Relaxed structures: SiO2

Biaxial strain was applied to SiO2 in the (0001) plane. Positive strain is tensile. The atoms and the rest of the lattice relaxed, so that the only stress is the imposed one.

SiO2 (P3121), relaxed in PBE+D3 (SIESTA):
{"group": "P3_121", "cell": {"a": 4.844, "c": 5.372}, "sites": [["O", "6c", 0.1155, 0.7126, 0.4346], ["Si", "3a", 0, 0.4582, "2/3"]]}

SiO2 (P3121), -1.5% biaxial strain in the (0001) plane, relaxed in PBEsol (VASP):
{"group": "P3_121", "cell": {"a": 4.884, "c": 5.467}, "sites": [["O", "6c", 0.1361, 0.7256, 0.4475], ["Si", "3a", 0, 0.4662, "2/3"]]}

SiO2 (P3121), -1.5% biaxial strain in the (0001) plane, relaxed in PBE+D3 (SIESTA):
{"group": "P3_121", "cell": {"a": 4.772, "c": 5.405}, "sites": [["O", "6c", 0.1076, 0.7075, 0.4325], ["Si", "3a", 0, 0.4555, "2/3"]]}

SiO2 (P3121), +1.5% biaxial strain in the (0001) plane, relaxed in PBEsol (VASP):
{"group": "P3_121", "cell": {"a": 5.033, "c": 5.443}, "sites": [["O", "6c", 0.1592, 0.7439, 0.4605], ["Si", "3a", 0, 0.4761, "2/3"]]}

SiO2 (P3121), +1.5% biaxial strain in the (0001) plane, relaxed in PBE+D3 (SIESTA):
{"group": "P3_121", "cell": {"a": 4.918, "c": 5.338}, "sites": [["O", "6c", 0.1236, 0.7182, 0.4373], ["Si", "3a", 0, 0.4613, "2/3"]]}

SiO2 (P3121), +3% biaxial strain in the (0001) plane, relaxed in PBEsol (VASP):
{"group": "P3_121", "cell": {"a": 5.107, "c": 5.436}, "sites": [["O", "6c", 0.1742, 0.7569, 0.471], ["Si", "3a", 0, 0.483, "2/3"]]}

SiO2 (P3121), +3% biaxial strain in the (0001) plane, relaxed in PBE+D3 (SIESTA):
{"group": "P3_121", "cell": {"a": 4.99, "c": 5.307}, "sites": [["O", "6c", 0.1319, 0.7243, 0.4407], ["Si", "3a", 0, 0.4645, "2/3"]]}

SiO2 (P3121), +3% biaxial strain in the (0001) plane, other dimensions held, relaxed in PBEsol (VASP):
{"group": "P3_121", "cell": {"a": 5.107, "c": 5.453}, "sites": [["O", "6c", 0.1762, 0.7588, 0.4727], ["Si", "3a", 0, 0.484, "2/3"]]}

SiO2 (P3121), +3% biaxial strain in the (0001) plane, other dimensions held, relaxed in PBE+D3 (SIESTA):
{"group": "P3_121", "cell": {"a": 4.99, "c": 5.37}, "sites": [["O", "6c", 0.1348, 0.7268, 0.4437], ["Si", "3a", 0, 0.4663, "2/3"]]}
